Relaxed structures: Sr2HfSnO6

In Sr2HfSnO6, every O atom was replaced by S or Se. Each began in the structure of Sr2HfSnO6, and the atoms and the lattice relaxed within its symmetry.

Sr2HfSnO6 (P4/mmm), unstable to distortion according to a learned potential, relaxed in r2SCAN (VASP):
{"group": "P4/mmm", "cell": {"a": 4.095, "c": 8.14}, "sites": [["Hf", "1a", 0, 0, 0], ["O", "2e", 0, 0.5, 0.5], ["O", "2f", 0, 0.5, 0], ["O", "2g", 0, 0, 0.2514], ["Sn", "1b", 0, 0, 0.5], ["Sr", "2h", 0.5, 0.5, 0.2527]]}

Sr2HfSnS6 (P4mm), unstable to distortion according to a learned potential, relaxed in PBEsol (VASP):
{"group": "P4mm", "cell": {"a": 4.712, "c": 11.614}, "sites": [["Hf", "1a", 0, 0, 0.2084], ["S", "1a", 0, 0, 0.0086], ["S", "1a", 0, 0, 0.5017], ["S", "2c", 0, 0.5, 0.2689], ["S", "2c", 0, 0.5, 0.7884], ["Sn", "1a", 0, 0, 0.7066], ["Sr", "1b", 0.5, 0.5, 0.4255], ["Sr", "1b", 0.5, 0.5, 0.9469]]}

Sr2HfSnSe6 (P4mm), unstable to distortion according to a learned potential, relaxed in PBEsol (VASP):
{"group": "P4mm", "cell": {"a": 5.174, "c": 10.697}, "sites": [["Hf", "1a", 0, 0, 0.2078], ["Se", "1a", 0, 0, 0.4642], ["Se", "1a", 0, 0, 0.973], ["Se", "2c", 0, 0.5, 0.2135], ["Se", "2c", 0, 0.5, 0.7639], ["Sn", "1a", 0, 0, 0.7034], ["Sr", "1b", 0.5, 0.5, 0.0256], ["Sr", "1b", 0.5, 0.5, 0.5832]]}
